Relaxed structures: K2Zn2PAs

In K2Zn2PAs, every K atom was replaced by Na or Rb. Each began in the structure of K2Zn2PAs, and the atoms and the lattice relaxed within its symmetry.

K2Zn2PAs (P-6m2), relaxed in PBEsol (VASP):
{"group": "P-6m2", "cell": {"a": 4.122, "c": 10.108}, "sites": [["As", "1d", "1/3", "2/3", 0.5], ["K", "2g", 0, 0, 0.2467], ["P", "1e", "2/3", "1/3", 0], ["Zn", "1c", "1/3", "2/3", 0], ["Zn", "1f", "2/3", "1/3", 0.5]]}

K2Zn2PAs (P-6m2), relaxed in WC (GPAW):
{"group": "P-6m2", "cell": {"a": 4.119, "c": 10.093}, "sites": [["As", "1d", "1/3", "2/3", 0.5], ["K", "2g", 0, 0, 0.2468], ["P", "1e", "2/3", "1/3", 0], ["Zn", "1c", "1/3", "2/3", 0], ["Zn", "1f", "2/3", "1/3", 0.5]]}

K2Zn2PAs (P-6m2), relaxed in vdW-DF3-opt1 (Quantum ESPRESSO):
{"group": "P-6m2", "cell": {"a": 4.128, "c": 9.914}, "sites": [["As", "1d", "1/3", "2/3", 0.5], ["K", "2g", 0, 0, 0.2467], ["P", "1e", "2/3", "1/3", 0], ["Zn", "1c", "1/3", "2/3", 0], ["Zn", "1f", "2/3", "1/3", 0.5]]}

K2Zn2PAs (P-6m2), relaxed in MS2 (VASP):
{"group": "P-6m2", "cell": {"a": 4.137, "c": 10.19}, "sites": [["As", "1d", "1/3", "2/3", 0.5], ["K", "2g", 0, 0, 0.2466], ["P", "1e", "2/3", "1/3", 0], ["Zn", "1c", "1/3", "2/3", 0], ["Zn", "1f", "2/3", "1/3", 0.5]]}

Na2Zn2PAs (P-6m2), relaxed in PBEsol (VASP):
{"group": "P-6m2", "cell": {"a": 4.075, "c": 8.591}, "sites": [["As", "1d", "1/3", "2/3", 0.5], ["Na", "2g", 0, 0, 0.2458], ["P", "1e", "2/3", "1/3", 0], ["Zn", "1c", "1/3", "2/3", 0], ["Zn", "1f", "2/3", "1/3", 0.5]]}

Na2Zn2PAs (P-6m2), relaxed in WC (GPAW):
{"group": "P-6m2", "cell": {"a": 4.075, "c": 8.629}, "sites": [["As", "1d", "1/3", "2/3", 0.5], ["Na", "2g", 0, 0, 0.2456], ["P", "1e", "2/3", "1/3", 0], ["Zn", "1c", "1/3", "2/3", 0], ["Zn", "1f", "2/3", "1/3", 0.5]]}

Na2Zn2PAs (P-6m2), relaxed in vdW-DF3-opt1 (Quantum ESPRESSO):
{"group": "P-6m2", "cell": {"a": 4.085, "c": 8.478}, "sites": [["As", "1d", "1/3", "2/3", 0.5], ["Na", "2g", 0, 0, 0.2456], ["P", "1e", "2/3", "1/3", 0], ["Zn", "1c", "1/3", "2/3", 0], ["Zn", "1f", "2/3", "1/3", 0.5]]}

Na2Zn2PAs (P-6m2), relaxed in MS2 (VASP):
{"group": "P-6m2", "cell": {"a": 4.072, "c": 8.463}, "sites": [["As", "1d", "1/3", "2/3", 0.5], ["Na", "2g", 0, 0, 0.2463], ["P", "1e", "2/3", "1/3", 0], ["Zn", "1c", "1/3", "2/3", 0], ["Zn", "1f", "2/3", "1/3", 0.5]]}

Rb2Zn2PAs (P-6m2), relaxed in r2SCAN (VASP):
{"group": "P-6m2", "cell": {"a": 4.16, "c": 10.905}, "sites": [["As", "1d", "1/3", "2/3", 0.5], ["P", "1e", "2/3", "1/3", 0], ["Rb", "2g", 0, 0, 0.2472], ["Zn", "1c", "1/3", "2/3", 0], ["Zn", "1f", "2/3", "1/3", 0.5]]}

Rb2Zn2PAs (P-6m2), relaxed in PBEsol (VASP):
{"group": "P-6m2", "cell": {"a": 4.143, "c": 10.757}, "sites": [["As", "1d", "1/3", "2/3", 0.5], ["P", "1e", "2/3", "1/3", 0], ["Rb", "2g", 0, 0, 0.247], ["Zn", "1c", "1/3", "2/3", 0], ["Zn", "1f", "2/3", "1/3", 0.5]]}

Rb2Zn2PAs (P-6m2), relaxed in WC (GPAW):
{"group": "P-6m2", "cell": {"a": 4.141, "c": 10.768}, "sites": [["As", "1d", "1/3", "2/3", 0.5], ["P", "1e", "2/3", "1/3", 0], ["Rb", "2g", 0, 0, 0.247], ["Zn", "1c", "1/3", "2/3", 0], ["Zn", "1f", "2/3", "1/3", 0.5]]}

Rb2Zn2PAs (P-6m2), relaxed in vdW-DF3-opt1 (Quantum ESPRESSO):
{"group": "P-6m2", "cell": {"a": 4.151, "c": 10.646}, "sites": [["As", "1d", "1/3", "2/3", 0.5], ["P", "1e", "2/3", "1/3", 0], ["Rb", "2g", 0, 0, 0.247], ["Zn", "1c", "1/3", "2/3", 0], ["Zn", "1f", "2/3", "1/3", 0.5]]}

Rb2Zn2PAs (P-6m2), relaxed in MS2 (VASP):
{"group": "P-6m2", "cell": {"a": 4.159, "c": 10.849}, "sites": [["As", "1d", "1/3", "2/3", 0.5], ["P", "1e", "2/3", "1/3", 0], ["Rb", "2g", 0, 0, 0.247], ["Zn", "1c", "1/3", "2/3", 0], ["Zn", "1f", "2/3", "1/3", 0.5]]}

Rb2Zn2PAs (P-6m2), held on the lattice of K2Zn2PAs, relaxed in r2SCAN (VASP):
{"group": "P-6m2", "cell": {"a": 4.138, "c": 10.198}, "sites": [["As", "1d", "1/3", "2/3", 0.5], ["P", "1e", "2/3", "1/3", 0], ["Rb", "2g", 0, 0, 0.247], ["Zn", "1c", "1/3", "2/3", 0], ["Zn", "1f", "2/3", "1/3", 0.5]]}

Rb2Zn2PAs (P-6m2), held on the lattice of K2Zn2PAs, relaxed in PBEsol (VASP):
{"group": "P-6m2", "cell": {"a": 4.122, "c": 10.108}, "sites": [["As", "1d", "1/3", "2/3", 0.5], ["P", "1e", "2/3", "1/3", 0], ["Rb", "2g", 0, 0, 0.2469], ["Zn", "1c", "1/3", "2/3", 0], ["Zn", "1f", "2/3", "1/3", 0.5]]}

Rb2Zn2PAs (P-6m2), held on the lattice of K2Zn2PAs, relaxed in WC (GPAW):
{"group": "P-6m2", "cell": {"a": 4.119, "c": 10.093}, "sites": [["As", "1d", "1/3", "2/3", 0.5], ["P", "1e", "2/3", "1/3", 0], ["Rb", "2g", 0, 0, 0.2469], ["Zn", "1c", "1/3", "2/3", 0], ["Zn", "1f", "2/3", "1/3", 0.5]]}

Rb2Zn2PAs (P-6m2), held on the lattice of K2Zn2PAs, relaxed in vdW-DF3-opt1 (Quantum ESPRESSO):
{"group": "P-6m2", "cell": {"a": 4.128, "c": 9.915}, "sites": [["As", "1d", "1/3", "2/3", 0.5], ["P", "1e", "2/3", "1/3", 0], ["Rb", "2g", 0, 0, 0.2469], ["Zn", "1c", "1/3", "2/3", 0], ["Zn", "1f", "2/3", "1/3", 0.5]]}

Rb2Zn2PAs (P-6m2), held on the lattice of K2Zn2PAs, relaxed in MS2 (VASP):
{"group": "P-6m2", "cell": {"a": 4.137, "c": 10.189}, "sites": [["As", "1d", "1/3", "2/3", 0.5], ["P", "1e", "2/3", "1/3", 0], ["Rb", "2g", 0, 0, 0.2469], ["Zn", "1c", "1/3", "2/3", 0], ["Zn", "1f", "2/3", "1/3", 0.5]]}
